Relaxed structures: K2BaSrI6

Biaxial strain was applied to K2BaSrI6 in the (0001) plane. Positive strain is tensile. The atoms and the rest of the lattice relaxed, so that the only stress is the imposed one.

K2BaSrI6 (R3), relaxed in PBEsol:
{"group": "R3", "cell": {"a": 8.666, "c": 22.36}, "sites": [["Ba", "3a", 0, 0, 0.2044], ["I", "9b", 0.0494, 0.3475, 0.773], ["I", "9b", 0.0536, 0.6861, 0.275], ["K", "3a", 0, 0, 0.4955], ["K", "3a", 0, 0, 0.9986], ["Sr", "3a", 0, 0, 0.7016]]}

K2BaSrI6 (R3), -0.5% biaxial strain in the (0001) plane, relaxed in r2SCAN:
{"group": "R3", "cell": {"a": 8.707, "c": 23.059}, "sites": [["Ba", "3a", 0, 0, 0.2023], ["I", "9b", 0.0439, 0.3441, 0.7725], ["I", "9b", 0.0489, 0.6846, 0.275], ["K", "3a", 0, 0, 0.0013], ["K", "3a", 0, 0, 0.4983], ["Sr", "3a", 0, 0, 0.6999]]}

K2BaSrI6 (R3), -0.5% biaxial strain in the (0001) plane, relaxed in PBEsol:
{"group": "R3", "cell": {"a": 8.623, "c": 22.532}, "sites": [["Ba", "3a", 0, 0, 0.2038], ["I", "9b", 0.0486, 0.3469, 0.7729], ["I", "9b", 0.0526, 0.6857, 0.2749], ["K", "3a", 0, 0, 0.4963], ["K", "3a", 0, 0, 0.9995], ["Sr", "3a", 0, 0, 0.7011]]}

K2BaSrI6 (R3), -1% biaxial strain in the (0001) plane, relaxed in r2SCAN:
{"group": "R3", "cell": {"a": 8.663, "c": 23.218}, "sites": [["Ba", "3a", 0, 0, 0.2017], ["I", "9b", 0.0428, 0.3436, 0.7723], ["I", "9b", 0.0479, 0.6842, 0.275], ["K", "3a", 0, 0, 0.0021], ["K", "3a", 0, 0, 0.4991], ["Sr", "3a", 0, 0, 0.6994]]}

K2BaSrI6 (R3), -1% biaxial strain in the (0001) plane, relaxed in PBEsol:
{"group": "R3", "cell": {"a": 8.579, "c": 22.706}, "sites": [["Ba", "3a", 0, 0, 0.2032], ["I", "9b", 0.0478, 0.3463, 0.7728], ["I", "9b", 0.0517, 0.6854, 0.2749], ["K", "3a", 0, 0, 0.0004], ["K", "3a", 0, 0, 0.4971], ["Sr", "3a", 0, 0, 0.7005]]}

K2BaSrI6 (R3), -1.5% biaxial strain in the (0001) plane, relaxed in r2SCAN:
{"group": "R3", "cell": {"a": 8.619, "c": 23.379}, "sites": [["Ba", "3a", 0, 0, 0.2011], ["I", "9b", 0.0417, 0.343, 0.7722], ["I", "9b", 0.0467, 0.6838, 0.275], ["K", "3a", 0, 0, 0.003], ["K", "3a", 0, 0, 0.4999], ["Sr", "3a", 0, 0, 0.6989]]}

K2BaSrI6 (R3), -1.5% biaxial strain in the (0001) plane, relaxed in PBEsol:
{"group": "R3", "cell": {"a": 8.536, "c": 22.881}, "sites": [["Ba", "3a", 0, 0, 0.2025], ["I", "9b", 0.0468, 0.3457, 0.7727], ["I", "9b", 0.0507, 0.6851, 0.2749], ["K", "3a", 0, 0, 0.0013], ["K", "3a", 0, 0, 0.4979], ["Sr", "3a", 0, 0, 0.7]]}

K2BaSrI6 (R3), -1.5% biaxial strain in the (0001) plane, other dimensions held, relaxed in r2SCAN:
{"group": "R3", "cell": {"a": 8.619, "c": 22.9}, "sites": [["Ba", "3a", 0, 0, 0.2026], ["I", "9b", 0.0412, 0.3438, 0.7725], ["I", "9b", 0.0455, 0.6802, 0.2745], ["K", "3a", 0, 0, 0.0024], ["K", "3a", 0, 0, 0.4986], ["Sr", "3a", 0, 0, 0.6996]]}

K2BaSrI6 (R3), -1.5% biaxial strain in the (0001) plane, other dimensions held, relaxed in PBEsol:
{"group": "R3", "cell": {"a": 8.536, "c": 22.359}, "sites": [["Ba", "3a", 0, 0, 0.2044], ["I", "9b", 0.0463, 0.347, 0.773], ["I", "9b", 0.0493, 0.6809, 0.2744], ["K", "3a", 0, 0, 0.0005], ["K", "3a", 0, 0, 0.4962], ["Sr", "3a", 0, 0, 0.7011]]}
